Relaxed structures: HfMoSi2C4

In HfMoSi2C4, every Mo atom was replaced by V, Cr or Ta. Each began in the structure of HfMoSi2C4, and the atoms and the lattice relaxed within its symmetry.

HfMoSi2C4 (P3m1), relaxed in MS-PBEl (VASP):
{"group": "P3m1", "cell": {"a": 3.226, "c": 11.0}, "sites": [["C", "1a", 0, 0, 0.7301], ["C", "1b", "1/3", "2/3", 0.5039], ["C", "1b", "1/3", "2/3", 0.9929], ["C", "1c", "2/3", "1/3", 0.2804], ["Hf", "1b", "1/3", "2/3", 0.1955], ["Mo", "1a", 0, 0, 0.923], ["Si", "1b", "1/3", "2/3", 0.6778], ["Si", "1c", "2/3", "1/3", 0.4485]]}

HfMoSi2C4 (P3m1), relaxed in HISS (our DFT code):
{"group": "P3m1", "cell": {"a": 3.205, "c": 10.891}, "sites": [["C", "1a", 0, 0, 0.7311], ["C", "1b", "1/3", "2/3", 0.5047], ["C", "1b", "1/3", "2/3", 0.9901], ["C", "1c", "2/3", "1/3", 0.2807], ["Hf", "1b", "1/3", "2/3", 0.1962], ["Mo", "1a", 0, 0, 0.9228], ["Si", "1b", "1/3", "2/3", 0.6776], ["Si", "1c", "2/3", "1/3", 0.4489]]}

HfVSi2C4 (P3m1), unstable to distortion according to a learned potential, relaxed in PBEsol (our DFT code):
{"group": "P3m1", "cell": {"a": 3.199, "c": 10.653}, "sites": [["C", "1a", 0, 0, 0.7389], ["C", "1b", "1/3", "2/3", 0.5072], ["C", "1b", "1/3", "2/3", 0.9784], ["C", "1c", "2/3", "1/3", 0.2769], ["Hf", "1b", "1/3", "2/3", 0.1876], ["Si", "1b", "1/3", "2/3", 0.6863], ["Si", "1c", "2/3", "1/3", 0.4505], ["V", "1a", 0, 0, 0.9262]]}

HfVSi2C4 (P3m1), unstable to distortion according to a learned potential, relaxed in MS-PBEl (VASP):
{"group": "P3m1", "cell": {"a": 3.221, "c": 10.722}, "sites": [["C", "1a", 0, 0, 0.7371], ["C", "1b", "1/3", "2/3", 0.5064], ["C", "1b", "1/3", "2/3", 0.9807], ["C", "1c", "2/3", "1/3", 0.277], ["Hf", "1b", "1/3", "2/3", 0.1893], ["Si", "1b", "1/3", "2/3", 0.6851], ["Si", "1c", "2/3", "1/3", 0.4498], ["V", "1a", 0, 0, 0.9265]]}

HfVSi2C4 (P3m1), unstable to distortion according to a learned potential, relaxed in HSE06 (our DFT code):
{"group": "P3m1", "cell": {"a": 3.205, "c": 10.662}, "sites": [["C", "1a", 0, 0, 0.7383], ["C", "1b", "1/3", "2/3", 0.5074], ["C", "1b", "1/3", "2/3", 0.9779], ["C", "1c", "2/3", "1/3", 0.2774], ["Hf", "1b", "1/3", "2/3", 0.1897], ["Si", "1b", "1/3", "2/3", 0.6857], ["Si", "1c", "2/3", "1/3", 0.4506], ["V", "1a", 0, 0, 0.925]]}

HfCrSi2C4 (P3m1), spin-polarized, relaxed in PBEsol (our DFT code):
{"group": "P3m1", "cell": {"a": 3.2, "c": 10.53}, "sites": [["C", "1a", 0, 0, 0.7401], ["C", "1b", "1/3", "2/3", 0.5071], ["C", "1b", "1/3", "2/3", 0.9733], ["C", "1c", "2/3", "1/3", 0.2749], ["Cr", "1a", 0, 0, 0.9297], ["Hf", "1b", "1/3", "2/3", 0.1858], ["Si", "1b", "1/3", "2/3", 0.6897], ["Si", "1c", "2/3", "1/3", 0.4513]]}

HfCrSi2C4 (P3m1), spin-polarized, relaxed in MS-PBEl (VASP):
{"group": "P3m1", "cell": {"a": 3.227, "c": 10.629}, "sites": [["C", "1a", 0, 0, 0.7373], ["C", "1b", "1/3", "2/3", 0.5059], ["C", "1b", "1/3", "2/3", 0.9774], ["C", "1c", "2/3", "1/3", 0.2753], ["Cr", "1a", 0, 0, 0.9288], ["Hf", "1b", "1/3", "2/3", 0.1889], ["Si", "1b", "1/3", "2/3", 0.6877], ["Si", "1c", "2/3", "1/3", 0.4507]]}

HfCrSi2C4 (P3m1), spin-polarized, relaxed in HSE06 (our DFT code):
{"group": "P3m1", "cell": {"a": 3.217, "c": 10.6}, "sites": [["C", "1a", 0, 0, 0.737], ["C", "1b", "1/3", "2/3", 0.5058], ["C", "1b", "1/3", "2/3", 0.9773], ["C", "1c", "2/3", "1/3", 0.2757], ["Cr", "1a", 0, 0, 0.9278], ["Hf", "1b", "1/3", "2/3", 0.1901], ["Si", "1b", "1/3", "2/3", 0.6872], ["Si", "1c", "2/3", "1/3", 0.4511]]}

HfCrSi2C4 (P3m1), spin-polarized, relaxed in HISS (our DFT code):
{"group": "P3m1", "cell": {"a": 3.21, "c": 10.585}, "sites": [["C", "1a", 0, 0, 0.7357], ["C", "1b", "1/3", "2/3", 0.5053], ["C", "1b", "1/3", "2/3", 0.9789], ["C", "1c", "2/3", "1/3", 0.276], ["Cr", "1a", 0, 0, 0.9276], ["Hf", "1b", "1/3", "2/3", 0.1915], ["Si", "1b", "1/3", "2/3", 0.6861], ["Si", "1c", "2/3", "1/3", 0.4509]]}

HfTaSi2C4 (P3m1), relaxed in r2SCAN (our DFT code):
{"group": "P3m1", "cell": {"a": 3.272, "c": 10.953}, "sites": [["C", "1a", 0, 0, 0.729], ["C", "1b", "1/3", "2/3", 0.5026], ["C", "1b", "1/3", "2/3", 0.9935], ["C", "1c", "2/3", "1/3", 0.2794], ["Hf", "1b", "1/3", "2/3", 0.1978], ["Si", "1b", "1/3", "2/3", 0.6764], ["Si", "1c", "2/3", "1/3", 0.4478], ["Ta", "1a", 0, 0, 0.9254]]}

HfTaSi2C4 (P3m1), relaxed in PBEsol (our DFT code):
{"group": "P3m1", "cell": {"a": 3.259, "c": 10.925}, "sites": [["C", "1a", 0, 0, 0.7294], ["C", "1b", "1/3", "2/3", 0.5027], ["C", "1b", "1/3", "2/3", 0.9934], ["C", "1c", "2/3", "1/3", 0.2793], ["Hf", "1b", "1/3", "2/3", 0.1965], ["Si", "1b", "1/3", "2/3", 0.6773], ["Si", "1c", "2/3", "1/3", 0.4483], ["Ta", "1a", 0, 0, 0.9251]]}

HfTaSi2C4 (P3m1), relaxed in MS-PBEl (VASP):
{"group": "P3m1", "cell": {"a": 3.274, "c": 10.983}, "sites": [["C", "1a", 0, 0, 0.7289], ["C", "1b", "1/3", "2/3", 0.5027], ["C", "1b", "1/3", "2/3", 0.9937], ["C", "1c", "2/3", "1/3", 0.2794], ["Hf", "1b", "1/3", "2/3", 0.1972], ["Si", "1b", "1/3", "2/3", 0.6768], ["Si", "1c", "2/3", "1/3", 0.448], ["Ta", "1a", 0, 0, 0.9252]]}

HfTaSi2C4 (P3m1), relaxed in HSE06 (our DFT code):
{"group": "P3m1", "cell": {"a": 3.271, "c": 10.933}, "sites": [["C", "1a", 0, 0, 0.7289], ["C", "1b", "1/3", "2/3", 0.5026], ["C", "1b", "1/3", "2/3", 0.993], ["C", "1c", "2/3", "1/3", 0.2795], ["Hf", "1b", "1/3", "2/3", 0.1984], ["Si", "1b", "1/3", "2/3", 0.6764], ["Si", "1c", "2/3", "1/3", 0.4482], ["Ta", "1a", 0, 0, 0.925]]}

HfCrSi2C4 (P3m1), held on the lattice of HfMoSi2C4, spin-polarized, relaxed in r2SCAN (our DFT code):
{"group": "P3m1", "cell": {"a": 3.224, "c": 10.964}, "sites": [["C", "1a", 0, 0, 0.7368], ["C", "1b", "1/3", "2/3", 0.5059], ["C", "1b", "1/3", "2/3", 0.9794], ["C", "1c", "2/3", "1/3", 0.2769], ["Cr", "1a", 0, 0, 0.9268], ["Hf", "1b", "1/3", "2/3", 0.1901], ["Si", "1b", "1/3", "2/3", 0.6857], ["Si", "1c", "2/3", "1/3", 0.4503]]}

HfCrSi2C4 (P3m1), held on the lattice of HfMoSi2C4, spin-polarized, relaxed in PBEsol (our DFT code):
{"group": "P3m1", "cell": {"a": 3.21, "c": 10.939}, "sites": [["C", "1a", 0, 0, 0.7395], ["C", "1b", "1/3", "2/3", 0.5071], ["C", "1b", "1/3", "2/3", 0.9763], ["C", "1c", "2/3", "1/3", 0.2765], ["Cr", "1a", 0, 0, 0.9274], ["Hf", "1b", "1/3", "2/3", 0.1872], ["Si", "1b", "1/3", "2/3", 0.6873], ["Si", "1c", "2/3", "1/3", 0.4507]]}

HfCrSi2C4 (P3m1), held on the lattice of HfMoSi2C4, spin-polarized, relaxed in MS-PBEl (VASP):
{"group": "P3m1", "cell": {"a": 3.226, "c": 11.0}, "sites": [["C", "1a", 0, 0, 0.7366], ["C", "1b", "1/3", "2/3", 0.5059], ["C", "1b", "1/3", "2/3", 0.98], ["C", "1c", "2/3", "1/3", 0.277], ["Cr", "1a", 0, 0, 0.9269], ["Hf", "1b", "1/3", "2/3", 0.1897], ["Si", "1b", "1/3", "2/3", 0.6856], ["Si", "1c", "2/3", "1/3", 0.4503]]}

HfCrSi2C4 (P3m1), held on the lattice of HfMoSi2C4, spin-polarized, relaxed in HSE06 (our DFT code):
{"group": "P3m1", "cell": {"a": 3.216, "c": 10.935}, "sites": [["C", "1a", 0, 0, 0.7361], ["C", "1b", "1/3", "2/3", 0.5058], ["C", "1b", "1/3", "2/3", 0.9797], ["C", "1c", "2/3", "1/3", 0.2772], ["Cr", "1a", 0, 0, 0.9262], ["Hf", "1b", "1/3", "2/3", 0.1908], ["Si", "1b", "1/3", "2/3", 0.6853], ["Si", "1c", "2/3", "1/3", 0.4509]]}

HfCrSi2C4 (P3m1), held on the lattice of HfMoSi2C4, spin-polarized, relaxed in HISS (our DFT code):
{"group": "P3m1", "cell": {"a": 3.205, "c": 10.888}, "sites": [["C", "1a", 0, 0, 0.7346], ["C", "1b", "1/3", "2/3", 0.5054], ["C", "1b", "1/3", "2/3", 0.9813], ["C", "1c", "2/3", "1/3", 0.2775], ["Cr", "1a", 0, 0, 0.9261], ["Hf", "1b", "1/3", "2/3", 0.1921], ["Si", "1b", "1/3", "2/3", 0.6842], ["Si", "1c", "2/3", "1/3", 0.4507]]}
